Relaxed structures: V3W2Mo3

Films of V3W2Mo3 with (010) faces were cut to different thicknesses. Each has the bulk's composition, and bare surfaces. Indices refer to the conventional cell of the ordered crystal (Immm). The in-plane lattice was held at the bulk's, and all atoms relaxed.

V3W2Mo3 (Immm), relaxed in PBEsol:
{"group": "Immm", "cell": {"a": 3.074, "b": 4.359, "c": 17.28}, "sites": [["Mo", "2c", 0, 0, 0.5], ["Mo", "4j", 0, 0.5, 0.377], ["V", "2a", 0, 0, 0], ["V", "4j", 0, 0.5, 0.1222], ["W", "4i", 0, 0, 0.2496]]}

The (010) surface of V3W2Mo3 (Immm), 4.4 Å film, relaxed in r2SCAN:
16
Lattice="17.3868 0 0 0 3.0929 0 0 0 15.1798" pbc="T T F"
Mo 6.407 0 6.54
Mo 10.98 0 6.54
W 4.302 1.546 6.469
W 13.085 1.546 6.469
V 8.693 1.546 6.637
V 2.265 0 6.702
V 15.122 0 6.702
Mo 0 1.546 6.736
Mo 8.693 0 8.444
V 0 0 8.543
V 6.429 1.546 8.478
V 10.958 1.546 8.478
Mo 2.287 1.546 8.639
Mo 15.1 1.546 8.639
W 4.392 0 8.71
W 12.995 0 8.71

The (010) surface of V3W2Mo3 (Immm), 4.4 Å film, relaxed in PBEsol:
16
Lattice="17.2803 0 0 0 3.0738 0 0 0 15.1798" pbc="T T F"
Mo 6.384 0 6.55
Mo 10.896 0 6.55
W 4.28 1.537 6.482
W 13.001 1.537 6.482
V 8.64 1.537 6.636
V 2.239 0 6.695
V 15.042 0 6.695
Mo 0 1.537 6.732
Mo 8.64 0 8.448
V 0 0 8.544
V 6.402 1.537 8.485
V 10.879 1.537 8.485
Mo 2.256 1.537 8.63
Mo 15.025 1.537 8.63
W 4.361 0 8.698
W 12.92 0 8.698

The (010) surface of V3W2Mo3 (Immm), 6.5 Å film, relaxed in r2SCAN:
24
Lattice="17.3868 0 0 0 3.0929 0 0 0 17.3596" pbc="T T F"
Mo 6.533 0 6.533
Mo 10.854 0 6.533
Mo 0 1.546 6.509
W 4.347 1.546 6.515
W 13.04 1.546 6.515
V 2.116 0 6.589
V 15.271 0 6.589
V 8.693 1.546 6.611
V 0 0 8.68
W 4.347 0 8.68
Mo 8.693 0 8.68
W 13.04 0 8.68
Mo 2.126 1.546 8.68
V 6.535 1.546 8.68
V 10.852 1.546 8.68
Mo 15.261 1.546 8.68
V 8.693 1.546 10.748
V 2.116 0 10.77
Mo 6.533 0 10.826
Mo 10.854 0 10.826
V 15.271 0 10.77
W 4.347 1.546 10.844
W 13.04 1.546 10.844
Mo 0 1.546 10.85

The (010) surface of V3W2Mo3 (Immm), 6.5 Å film, relaxed in PBEsol:
24
Lattice="17.2803 0 0 0 3.0738 0 0 0 17.3596" pbc="T T F"
Mo 6.498 0 6.549
Mo 10.782 0 6.549
Mo 0 1.537 6.523
W 4.321 1.537 6.527
W 12.96 1.537 6.527
V 2.1 0 6.609
V 15.181 0 6.609
V 8.64 1.537 6.624
V 0 0 8.68
W 4.323 0 8.68
Mo 8.64 0 8.68
W 12.957 0 8.68
Mo 2.111 1.537 8.68
V 6.5 1.537 8.68
V 10.781 1.537 8.68
Mo 15.17 1.537 8.68
V 8.64 1.537 10.735
V 2.1 0 10.75
Mo 6.498 0 10.811
Mo 10.782 0 10.811
V 15.181 0 10.75
Mo 0 1.537 10.836
W 4.321 1.537 10.833
W 12.96 1.537 10.833

The (010) surface of V3W2Mo3 (Immm), 8.7 Å film, relaxed in r2SCAN:
32
Lattice="17.3868 0 0 0 3.0929 0 0 0 19.5393" pbc="T T F"
Mo 6.521 0 6.518
Mo 10.866 0 6.518
Mo 0 1.546 6.544
W 4.331 1.546 6.511
W 13.056 1.546 6.511
V 2.093 0 6.618
V 15.294 0 6.618
V 8.693 1.546 6.6
Mo 8.693 0 8.649
V 6.536 1.546 8.643
V 10.851 1.546 8.643
V 0 0 8.718
W 4.341 0 8.653
W 13.045 0 8.653
Mo 2.134 1.546 8.702
Mo 15.253 1.546 8.702
Mo 6.559 0 10.837
Mo 10.828 0 10.837
V 8.693 1.546 10.821
V 2.158 0 10.897
V 15.229 0 10.897
Mo 0 1.546 10.891
W 4.352 1.546 10.886
W 13.035 1.546 10.886
V 0 0 12.939
V 6.6 1.546 12.921
V 10.786 1.546 12.921
W 4.363 0 13.028
Mo 8.693 0 12.995
W 13.024 0 13.028
Mo 2.173 1.546 13.022
Mo 15.214 1.546 13.022

The (010) surface of V3W2Mo3 (Immm), 8.7 Å film, relaxed in PBEsol:
32
Lattice="17.2803 0 0 0 3.0738 0 0 0 19.5393" pbc="T T F"
Mo 6.49 0 6.544
Mo 10.79 0 6.544
W 4.303 1.537 6.525
W 12.978 1.537 6.525
V 2.085 0 6.636
V 15.195 0 6.636
Mo 0 1.537 6.567
V 8.64 1.537 6.619
V 0 0 8.722
W 4.317 0 8.661
Mo 8.64 0 8.663
W 12.964 0 8.661
Mo 2.121 1.537 8.706
V 6.5 1.537 8.653
V 10.78 1.537 8.653
Mo 15.16 1.537 8.706
Mo 6.519 0 10.833
Mo 10.761 0 10.833
V 8.64 1.537 10.818
V 2.14 0 10.886
V 15.14 0 10.886
Mo 0 1.537 10.876
W 4.323 1.537 10.878
W 12.957 1.537 10.878
V 0 0 12.92
V 6.555 1.537 12.903
V 10.725 1.537 12.903
W 4.338 0 13.014
Mo 8.64 0 12.973
W 12.943 0 13.014
Mo 2.15 1.537 12.995
Mo 15.13 1.537 12.995

The (010) surface of V3W2Mo3 (Immm), 10.9 Å film, relaxed in r2SCAN:
40
Lattice="17.3868 0 0 0 3.0929 0 0 0 21.7191" pbc="T T F"
Mo 6.539 0 6.514
Mo 10.848 0 6.514
Mo 0 1.546 6.51
W 4.368 1.546 6.503
W 13.019 1.546 6.503
V 2.091 0 6.598
V 15.296 0 6.598
V 8.693 1.546 6.618
W 4.348 0 8.643
W 13.038 0 8.643
V 0 0 8.701
Mo 8.693 0 8.678
Mo 2.137 1.546 8.671
V 6.549 1.546 8.671
V 10.838 1.546 8.671
Mo 15.25 1.546 8.671
V 2.148 0 10.86
Mo 6.539 0 10.86
Mo 10.848 0 10.86
V 15.239 0 10.86
Mo 0 1.546 10.86
W 4.349 1.546 10.86
V 8.693 1.546 10.86
W 13.038 1.546 10.86
V 0 0 13.018
Mo 8.693 0 13.041
Mo 2.137 1.546 13.048
V 6.549 1.546 13.048
V 10.838 1.546 13.048
Mo 15.25 1.546 13.048
W 4.348 0 13.076
W 13.038 0 13.076
V 2.091 0 15.121
V 15.296 0 15.121
V 8.693 1.546 15.102
Mo 6.539 0 15.205
Mo 10.848 0 15.205
Mo 0 1.546 15.209
W 4.368 1.546 15.216
W 13.019 1.546 15.216

The (010) surface of V3W2Mo3 (Immm), 10.9 Å film, relaxed in PBEsol:
40
Lattice="17.2803 0 0 0 3.0738 0 0 0 21.7191" pbc="T T F"
Mo 6.504 0 6.549
Mo 10.776 0 6.549
Mo 0 1.537 6.545
W 4.333 1.537 6.525
W 12.947 1.537 6.525
V 2.083 0 6.621
V 15.197 0 6.621
V 8.64 1.537 6.644
V 0 0 8.714
W 4.321 0 8.657
Mo 8.64 0 8.694
W 12.959 0 8.657
Mo 2.122 1.537 8.684
V 6.51 1.537 8.684
V 10.77 1.537 8.684
Mo 15.159 1.537 8.684
V 2.131 0 10.86
Mo 6.501 0 10.86
Mo 10.779 0 10.86
V 15.149 0 10.86
Mo 0 1.537 10.86
W 4.32 1.537 10.86
V 8.64 1.537 10.86
W 12.96 1.537 10.86
V 0 0 13.005
Mo 8.64 0 13.025
Mo 2.122 1.537 13.035
V 6.51 1.537 13.035
V 10.77 1.537 13.035
Mo 15.159 1.537 13.035
W 4.321 0 13.062
W 12.959 0 13.062
V 2.083 0 15.098
V 15.197 0 15.098
V 8.64 1.537 15.075
Mo 6.504 0 15.17
Mo 10.776 0 15.17
Mo 0 1.537 15.174
W 4.333 1.537 15.194
W 12.947 1.537 15.194
